KCrSe2O8 (R-3)

This crystal was built from AgCrSe2O8 (R-3) by replacing Ag by K.

How was it computed?
We optimised the atoms and lattice with plane-wave HSE06 in VASP, keeping the symmetry. For comparison we relaxed it with r2SCAN (VASP), the machine-learned potential SevenNet-0 and PBEsol (VASP).

Computing times, on virtual CPUs of a shared AMD EPYC server
Method | k-points | One run
HSE06 (VASP) | 3×3×3 | not given
PBEsol (VASP) | 7×7×7 | not given
r2SCAN (VASP) | 7×7×7 | not given
SevenNet-0 | n/a | under 1 s on 1 CPU
PBEsol+DMFT (w2dynamics) | 8×8×8 | 10 min on 8 CPUs
One run is the wall time to compute the 12-atom cell from scratch, at fixed geometry with those k-points, plus any analysis of its bands, orbitals and charges, which differs between methods. Semilocal runs correct the energies, forces and stresses of HSE06 (VASP) for a coarse k-mesh, and a single run's time leaves them out. DMFT's k-points and times are for primitive cells, which can have fewer atoms, and one run covers its bands and all the iterations of its loop.

The HSE06 k-mesh is coarse, which can put its gap about 0.05 eV off. The spins were started parallel, and another order may lie lower.

What does the calculation predict?
Property | HSE06 | r2SCAN | SevenNet-0 | PBEsol
Band gap (eV) | 4.83 | 2.80 | n/a | 1.43
Formation energy (eV/atom) | −1.257 | −1.319 | n/a | −1.196
Spin moment per atom (μB) | 0.25 | 0.25 | n/a | 0.25
Volume per atom (Å³) | 15.06 | 14.27 | 15.43 | 14.51
Bulk modulus (GPa) | n/a | n/a | 21 | n/a

Dynamical mean-field theory (PBEsol+DMFT in w2dynamics; U = 5.7 eV and J = 0.7 eV on Cr d; a static U of 8 eV on O p and 3 eV on Se p) describes the paramagnet at 600 K. Such results depend on U and J, and a gap is typically 0.6 eV off. The paramagnet is an insulator, whose states are 80% Cr d just below the gap and 66% just above. It has a gap of about 2.6 eV and unscreened d moments of up to 2.9 μB.

What is known of its stability?
At 0 K, SevenNet-0 finds no imaginary vibration in a supercell of 48 atoms.

Where are the atoms?
The crystal is trigonal (R-3). Its primitive cell in fractional coordinates:
a, b, c = 4.932, 4.932, 9.04 Å; α, β, γ = 90°, 105.83°, 120°
O 0.4081 0.704 0.1121
O 0.5919 0.296 0.8879
O 0.8757 0.1178 0.3626
O 0.1243 0.8822 0.6374
O 0.6047 0.4869 0.3626
O 0.3953 0.5131 0.6374
O 0.2448 0.7579 0.3626
O 0.7552 0.2421 0.6374
Cr 0 0.5 0.5
Se 0.5337 0.7669 0.3006
Se 0.4663 0.2331 0.6994
K 0 0 0

K has 6 O at 3.01 Å; Cr has 6 O at 1.97 Å; Se has 4 O at 1.62 to 1.65 Å.